Relaxed structures: K2ThF6

In K2ThF6, every K atom was replaced by Na, Rb or Cs. Each began in the structure of K2ThF6, and the atoms and the lattice relaxed within its symmetry.

K2ThF6 (P-62m), relaxed in LDA (VASP):
{"group": "P-62m", "cell": {"a": 6.389, "c": 3.748}, "sites": [["F", "3f", 0, 0.6439, 0], ["F", "3g", 0, 0.2325, 0.5], ["K", "2d", "1/3", "2/3", 0.5], ["Th", "1a", 0, 0, 0]]}

K2ThF6 (P-62m), relaxed in LAK (VASP):
{"group": "P-62m", "cell": {"a": 6.524, "c": 3.834}, "sites": [["F", "3f", 0, 0.6452, 0], ["F", "3g", 0, 0.232, 0.5], ["K", "2d", "1/3", "2/3", 0.5], ["Th", "1a", 0, 0, 0]]}

Na2ThF6 (P-62m), relaxed in PBEsol (our DFT code):
{"group": "P-62m", "cell": {"a": 5.987, "c": 3.8}, "sites": [["F", "3f", 0, 0.6225, 0], ["F", "3g", 0, 0.2513, 0.5], ["Na", "2d", "1/3", "2/3", 0.5], ["Th", "1a", 0, 0, 0]]}

Na2ThF6 (P-62m), relaxed in LDA (VASP):
{"group": "P-62m", "cell": {"a": 5.813, "c": 3.762}, "sites": [["F", "3f", 0, 0.6113, 0], ["F", "3g", 0, 0.2547, 0.5], ["Na", "2d", "1/3", "2/3", 0.5], ["Th", "1a", 0, 0, 0]]}

Rb2ThF6 (P-62m), relaxed in r2SCAN (our DFT code):
{"group": "P-62m", "cell": {"a": 6.853, "c": 3.837}, "sites": [["F", "3f", 0, 0.6658, 0], ["F", "3g", 0, 0.2202, 0.5], ["Rb", "2d", "1/3", "2/3", 0.5], ["Th", "1a", 0, 0, 0]]}

Rb2ThF6 (P-62m), relaxed in PBEsol (our DFT code):
{"group": "P-62m", "cell": {"a": 6.825, "c": 3.816}, "sites": [["F", "3f", 0, 0.6664, 0], ["F", "3g", 0, 0.2203, 0.5], ["Rb", "2d", "1/3", "2/3", 0.5], ["Th", "1a", 0, 0, 0]]}

Rb2ThF6 (P-62m), relaxed in LDA (VASP):
{"group": "P-62m", "cell": {"a": 6.665, "c": 3.765}, "sites": [["F", "3f", 0, 0.6589, 0], ["F", "3g", 0, 0.2231, 0.5], ["Rb", "2d", "1/3", "2/3", 0.5], ["Th", "1a", 0, 0, 0]]}

Cs2ThF6 (P-62m), relaxed in PBEsol (our DFT code):
{"group": "P-62m", "cell": {"a": 7.148, "c": 3.846}, "sites": [["Cs", "2d", "1/3", "2/3", 0.5], ["F", "3f", 0, 0.682, 0], ["F", "3g", 0, 0.2103, 0.5], ["Th", "1a", 0, 0, 0]]}

Cs2ThF6 (P-62m), relaxed in LDA (VASP):
{"group": "P-62m", "cell": {"a": 7.0, "c": 3.794}, "sites": [["Cs", "2d", "1/3", "2/3", 0.5], ["F", "3f", 0, 0.676, 0], ["F", "3g", 0, 0.2125, 0.5], ["Th", "1a", 0, 0, 0]]}

Cs2ThF6 (P-62m), relaxed in LAK (VASP):
{"group": "P-62m", "cell": {"a": 7.2, "c": 3.892}, "sites": [["Cs", "2d", "1/3", "2/3", 0.5], ["F", "3f", 0, 0.68, 0], ["F", "3g", 0, 0.2107, 0.5], ["Th", "1a", 0, 0, 0]]}

Rb2ThF6 (P-62m), held on the lattice of K2ThF6, relaxed in r2SCAN (our DFT code):
{"group": "P-62m", "cell": {"a": 6.561, "c": 3.818}, "sites": [["F", "3f", 0, 0.6525, 0], ["F", "3g", 0, 0.2245, 0.5], ["Rb", "2d", "1/3", "2/3", 0.5], ["Th", "1a", 0, 0, 0]]}

Rb2ThF6 (P-62m), held on the lattice of K2ThF6, relaxed in PBEsol (our DFT code):
{"group": "P-62m", "cell": {"a": 6.555, "c": 3.799}, "sites": [["F", "3f", 0, 0.6541, 0], ["F", "3g", 0, 0.2245, 0.5], ["Rb", "2d", "1/3", "2/3", 0.5], ["Th", "1a", 0, 0, 0]]}

Rb2ThF6 (P-62m), held on the lattice of K2ThF6, relaxed in LDA (VASP):
{"group": "P-62m", "cell": {"a": 6.389, "c": 3.749}, "sites": [["F", "3f", 0, 0.6458, 0], ["F", "3g", 0, 0.2267, 0.5], ["Rb", "2d", "1/3", "2/3", 0.5], ["Th", "1a", 0, 0, 0]]}
